Relaxed structures: EuBaHfTiO6

Biaxial strain was applied to EuBaHfTiO6 in the (001) plane. Positive strain is tensile. The atoms and the rest of the lattice relaxed, so that the only stress is the imposed one.

EuBaHfTiO6 (F-43m), spin-polarized, relaxed in PBE (VASP):
{"group": "F-43m", "cell": {"a": 8.135}, "sites": [["Ba", "4d", 0.25, 0.25, 0.75], ["Eu", "4c", 0.25, 0.25, 0.25], ["Hf", "4a", 0, 0, 0], ["O", "24f", 0, 0, 0.2555], ["Ti", "4b", 0, 0, 0.5]]}

EuBaHfTiO6 (F-43m), -1% biaxial strain in the (001) plane, spin-polarized, relaxed in PBE (VASP):
{"group": "I-4m2", "cell": {"a": 5.695, "c": 8.185}, "sites": [["Ba", "2d", 0, 0.5, 0.75], ["Eu", "2c", 0, 0.5, 0.25], ["Hf", "2a", 0, 0, 0], ["O", "4e", 0, 0, 0.2549], ["O", "8g", 0.244, 0.244, 0.5], ["Ti", "2b", 0, 0, 0.5]]}

EuBaHfTiO6 (F-43m), -2% biaxial strain in the (001) plane, spin-polarized, relaxed in PBE (VASP):
{"group": "I-4m2", "cell": {"a": 5.637, "c": 8.239}, "sites": [["Ba", "2d", 0, 0.5, 0.75], ["Eu", "2c", 0, 0.5, 0.25], ["Hf", "2a", 0, 0, 0], ["O", "4e", 0, 0, 0.2543], ["O", "8g", 0.2437, 0.2437, 0.5], ["Ti", "2b", 0, 0, 0.5]]}

EuBaHfTiO6 (F-43m), -3% biaxial strain in the (001) plane, spin-polarized, relaxed in PBE (VASP):
{"group": "I-4m2", "cell": {"a": 5.58, "c": 8.296}, "sites": [["Ba", "2d", 0, 0.5, 0.75], ["Eu", "2c", 0, 0.5, 0.25], ["Hf", "2a", 0, 0, 0], ["O", "4e", 0, 0, 0.2537], ["O", "8g", 0.2433, 0.2433, 0.5], ["Ti", "2b", 0, 0, 0.5]]}

EuBaHfTiO6 (F-43m), -3% biaxial strain in the (001) plane, other dimensions held, spin-polarized, relaxed in PBE (VASP):
{"group": "I-4m2", "cell": {"a": 5.58, "c": 8.135}, "sites": [["Ba", "2d", 0, 0.5, 0.75], ["Eu", "2c", 0, 0.5, 0.25], ["Hf", "2a", 0, 0, 0], ["O", "4e", 0, 0, 0.2548], ["O", "8g", 0.2436, 0.2436, 0.5], ["Ti", "2b", 0, 0, 0.5]]}
